Relaxed structures: Pd8AuIn2

Films of Pd8AuIn2 were cut with (001), (100) or (110) faces. Each has the bulk's composition, and bare surfaces. Indices refer to the conventional cell of the ordered crystal (C2/m). The in-plane lattice was held at the bulk's, and all atoms relaxed.

The (100) surface of Pd8AuIn2 (C2/m), 13.4 Å film, relaxed in r2SCAN:
22
Lattice="4.0884 0 0 0 6.3739 0 0 0 25.6612" pbc="T T F"
In 0 5.256 6.598
Pd 2.044 0.692 7.054
Pd 0 2.68 7.552
Pd 2.044 4.585 8.221
Pd 0 0.203 8.925
Au 2.044 2.102 9.426
Pd 0 4.016 10.011
Pd 2.044 5.987 10.744
Pd 0 1.484 11.392
Pd 2.044 3.426 11.838
In 0 5.227 12.429
In 2.044 1.123 13.233
Pd 0 2.924 13.823
Pd 2.044 4.866 14.269
Pd 0 0.363 14.917
Pd 2.044 2.334 15.65
Au 0 4.249 16.235
Pd 2.044 6.148 16.736
Pd 0 1.765 17.44
Pd 2.044 3.67 18.109
Pd 0 5.658 18.607
In 2.044 1.094 19.063

The (100) surface of Pd8AuIn2 (C2/m), 13.4 Å film, relaxed in PBEsol:
22
Lattice="4.0443 0 0 0 6.3211 0 0 0 25.6612" pbc="T T F"
In 0 5.223 6.604
Pd 2.022 0.715 7.107
Pd 0 2.658 7.591
Pd 2.022 4.551 8.245
Pd 0 0.202 8.939
Au 2.022 2.095 9.456
Pd 0 3.991 10.026
Pd 2.022 5.938 10.734
Pd 0 1.486 11.379
Pd 2.022 3.408 11.85
In 0 5.197 12.44
In 2.022 1.1 13.221
Pd 0 2.89 13.811
Pd 2.022 4.811 14.282
Pd 0 0.36 14.928
Pd 2.022 2.307 15.635
Au 0 4.202 16.205
Pd 2.022 6.095 16.722
Pd 0 1.746 17.417
Pd 2.022 3.64 18.07
Pd 0 5.583 18.554
In 2.022 1.075 19.057

The (110) surface of Pd8AuIn2 (C2/m), 7.7 Å film, relaxed in r2SCAN:
22
Lattice="6.3739 -0.0084 0 -2.1261 7.0526 0 0 0 20.4308" pbc="T T F"
Pd 1.91 0.005 6.657
In 1.035 4.733 7.095
Pd 3.563 5.755 7.053
Pd 5.07 3.492 7.624
Pd 2.465 2.481 7.867
Au -0.026 1.197 8.205
Pd 3.85 0.034 8.587
Pd -0.798 5.923 8.99
In 3.231 4.57 9.408
Pd 0.616 3.596 9.665
Pd 4.462 2.257 10.083
Pd 1.907 1.255 10.348
Pd 3.627 6.968 10.766
In 1.012 5.995 11.023
Pd -1.333 4.65 11.441
Pd 2.519 3.478 11.844
Au 0.021 2.323 12.226
Pd 3.904 1.031 12.564
Pd 1.3 0.02 12.807
In 3.208 5.831 13.336
Pd 0.68 4.81 13.377
Pd 4.459 3.507 13.774

The (110) surface of Pd8AuIn2 (C2/m), 7.7 Å film, relaxed in PBEsol:
22
Lattice="6.3211 0 0 -2.0992 7.0092 0 0 0 20.4308" pbc="T T F"
Pd 1.891 0.01 6.701
In 1.051 4.694 7.111
Pd 3.568 5.759 7.071
Pd 5.022 3.492 7.652
Pd 2.463 2.438 7.915
Au -0.024 1.199 8.227
Pd 3.826 0.043 8.604
Pd -0.775 5.887 9.008
In 3.194 4.568 9.405
Pd 0.602 3.556 9.671
Pd 4.425 2.256 10.076
Pd 1.896 1.244 10.355
Pd 3.62 6.954 10.76
In 1.028 5.941 11.026
Pd -1.324 4.622 11.423
Pd 2.495 3.458 11.827
Au 0.024 2.301 12.204
Pd 3.858 1.062 12.516
Pd 1.299 0.008 12.779
In 3.171 5.815 13.32
Pd 0.654 4.751 13.36
Pd 4.43 3.491 13.729
